Relaxed structures: CsTaAs2O8

Biaxial strain was applied to CsTaAs2O8 in the (010) plane. Positive strain is tensile. The atoms and the rest of the lattice relaxed, so that the only stress is the imposed one.

CsTaAs2O8 (C2/m), -1% biaxial strain in the (010) plane, relaxed in HSE06 (VASP):
{"group": "C2/m", "cell": {"a": 8.878, "b": 5.477, "c": 9.049, "beta": 93.32}, "sites": [["As", "4i", 0.14, 0.5, 0.3075], ["Cs", "2a", 0, 0, 0], ["O", "4i", 0.1838, 0.5, 0.1351], ["O", "4i", 0.2125, 0, 0.5633], ["O", "8j", 0.0344, 0.2522, 0.35], ["Ta", "2c", 0, 0, 0.5]]}

CsTaAs2O8 (C2/m), -1% biaxial strain in the (010) plane, relaxed in PBEsol (VASP):
{"group": "C2/m", "cell": {"a": 8.781, "b": 5.505, "c": 8.81, "beta": 94.12}, "sites": [["As", "4i", 0.1349, 0.5, 0.3035], ["Cs", "2a", 0, 0, 0], ["O", "4i", 0.1841, 0.5, 0.1265], ["O", "4i", 0.2189, 0, 0.5546], ["O", "8j", 0.0245, 0.2509, 0.3426], ["Ta", "2c", 0, 0, 0.5]]}

CsTaAs2O8 (C2/m), -1% biaxial strain in the (010) plane, relaxed in r2SCAN (VASP):
{"group": "C2/m", "cell": {"a": 8.716, "b": 5.5, "c": 8.864, "beta": 94.65}, "sites": [["As", "4i", 0.1323, 0.5, 0.3058], ["Cs", "2a", 0, 0, 0], ["O", "4i", 0.1822, 0.5, 0.1319], ["O", "4i", 0.2216, 0, 0.5528], ["O", "8j", 0.0224, 0.2523, 0.3437], ["Ta", "2c", 0, 0, 0.5]]}

CsTaAs2O8 (C2/m), -0.5% biaxial strain in the (010) plane, relaxed in HSE06 (VASP):
{"group": "C2/m", "cell": {"a": 8.923, "b": 5.468, "c": 9.095, "beta": 93.32}, "sites": [["As", "4i", 0.141, 0.5, 0.308], ["Cs", "2a", 0, 0, 0], ["O", "4i", 0.1834, 0.5, 0.136], ["O", "4i", 0.211, 0, 0.5649], ["O", "8j", 0.036, 0.2523, 0.351], ["Ta", "2c", 0, 0, 0.5]]}

CsTaAs2O8 (C2/m), -0.5% biaxial strain in the (010) plane, relaxed in PBEsol (VASP):
{"group": "C2/m", "cell": {"a": 8.825, "b": 5.496, "c": 8.854, "beta": 94.12}, "sites": [["As", "4i", 0.1359, 0.5, 0.3039], ["Cs", "2a", 0, 0, 0], ["O", "4i", 0.1839, 0.5, 0.1275], ["O", "4i", 0.2175, 0, 0.5561], ["O", "8j", 0.0261, 0.2509, 0.3436], ["Ta", "2c", 0, 0, 0.5]]}

CsTaAs2O8 (C2/m), -0.5% biaxial strain in the (010) plane, relaxed in r2SCAN (VASP):
{"group": "C2/m", "cell": {"a": 8.76, "b": 5.49, "c": 8.909, "beta": 94.65}, "sites": [["As", "4i", 0.1333, 0.5, 0.3063], ["Cs", "2a", 0, 0, 0], ["O", "4i", 0.1821, 0.5, 0.1329], ["O", "4i", 0.2203, 0, 0.5542], ["O", "8j", 0.0239, 0.2523, 0.3446], ["Ta", "2c", 0, 0, 0.5]]}

CsTaAs2O8 (C2/m), +0.5% biaxial strain in the (010) plane, relaxed in HSE06 (VASP):
{"group": "C2/m", "cell": {"a": 9.013, "b": 5.451, "c": 9.186, "beta": 93.32}, "sites": [["As", "4i", 0.1429, 0.5, 0.309], ["Cs", "2a", 0, 0, 0], ["O", "4i", 0.1825, 0.5, 0.1379], ["O", "4i", 0.208, 0, 0.568], ["O", "8j", 0.0392, 0.2523, 0.3533], ["Ta", "2c", 0, 0, 0.5]]}

CsTaAs2O8 (C2/m), +0.5% biaxial strain in the (010) plane, relaxed in PBEsol (VASP):
{"group": "C2/m", "cell": {"a": 8.914, "b": 5.479, "c": 8.943, "beta": 94.12}, "sites": [["As", "4i", 0.1378, 0.5, 0.3049], ["Cs", "2a", 0, 0, 0], ["O", "4i", 0.1833, 0.5, 0.1294], ["O", "4i", 0.2147, 0, 0.5591], ["O", "8j", 0.0291, 0.251, 0.3457], ["Ta", "2c", 0, 0, 0.5]]}

CsTaAs2O8 (C2/m), +0.5% biaxial strain in the (010) plane, relaxed in r2SCAN (VASP):
{"group": "C2/m", "cell": {"a": 8.848, "b": 5.472, "c": 8.999, "beta": 94.65}, "sites": [["As", "4i", 0.1353, 0.5, 0.3072], ["Cs", "2a", 0, 0, 0], ["O", "4i", 0.1816, 0.5, 0.1348], ["O", "4i", 0.2175, 0, 0.557], ["O", "8j", 0.0269, 0.2524, 0.3466], ["Ta", "2c", 0, 0, 0.5]]}

CsTaAs2O8 (C2/m), +1% biaxial strain in the (010) plane, relaxed in HSE06 (VASP):
{"group": "C2/m", "cell": {"a": 9.058, "b": 5.443, "c": 9.232, "beta": 93.32}, "sites": [["As", "4i", 0.1439, 0.5, 0.3095], ["Cs", "2a", 0, 0, 0], ["O", "4i", 0.1818, 0.5, 0.1388], ["O", "4i", 0.2065, 0, 0.5697], ["O", "8j", 0.0408, 0.2524, 0.3545], ["Ta", "2c", 0, 0, 0.5]]}

CsTaAs2O8 (C2/m), +1% biaxial strain in the (010) plane, relaxed in PBEsol (VASP):
{"group": "C2/m", "cell": {"a": 8.958, "b": 5.471, "c": 8.987, "beta": 94.12}, "sites": [["As", "4i", 0.1387, 0.5, 0.3053], ["Cs", "2a", 0, 0, 0], ["O", "4i", 0.1829, 0.5, 0.1304], ["O", "4i", 0.2132, 0, 0.5606], ["O", "8j", 0.0306, 0.251, 0.3467], ["Ta", "2c", 0, 0, 0.5]]}

CsTaAs2O8 (C2/m), +1% biaxial strain in the (010) plane, relaxed in r2SCAN (VASP):
{"group": "C2/m", "cell": {"a": 8.892, "b": 5.464, "c": 9.044, "beta": 94.65}, "sites": [["As", "4i", 0.1363, 0.5, 0.3077], ["Cs", "2a", 0, 0, 0], ["O", "4i", 0.1812, 0.5, 0.1357], ["O", "4i", 0.2161, 0, 0.5585], ["O", "8j", 0.0284, 0.2524, 0.3476], ["Ta", "2c", 0, 0, 0.5]]}

CsTaAs2O8 (C2/m), +1% biaxial strain in the (010) plane, other dimensions held, relaxed in HSE06 (VASP):
{"group": "C2/m", "cell": {"a": 9.058, "b": 5.46, "c": 9.232, "beta": 93.32}, "sites": [["As", "4i", 0.1436, 0.5, 0.3098], ["Cs", "2a", 0, 0, 0], ["O", "4i", 0.1812, 0.5, 0.139], ["O", "4i", 0.2064, 0, 0.5699], ["O", "8j", 0.0409, 0.2524, 0.3548], ["Ta", "2c", 0, 0, 0.5]]}

CsTaAs2O8 (C2/m), +1% biaxial strain in the (010) plane, other dimensions held, relaxed in PBEsol (VASP):
{"group": "C2/m", "cell": {"a": 8.958, "b": 5.488, "c": 8.987, "beta": 94.12}, "sites": [["As", "4i", 0.1384, 0.5, 0.3056], ["Cs", "2a", 0, 0, 0], ["O", "4i", 0.1823, 0.5, 0.1306], ["O", "4i", 0.2132, 0, 0.5607], ["O", "8j", 0.0307, 0.2511, 0.347], ["Ta", "2c", 0, 0, 0.5]]}

CsTaAs2O8 (C2/m), +1% biaxial strain in the (010) plane, other dimensions held, relaxed in r2SCAN (VASP):
{"group": "C2/m", "cell": {"a": 8.892, "b": 5.481, "c": 9.044, "beta": 94.65}, "sites": [["As", "4i", 0.1359, 0.5, 0.308], ["Cs", "2a", 0, 0, 0], ["O", "4i", 0.1806, 0.5, 0.1359], ["O", "4i", 0.2161, 0, 0.5585], ["O", "8j", 0.0285, 0.2525, 0.3479], ["Ta", "2c", 0, 0, 0.5]]}
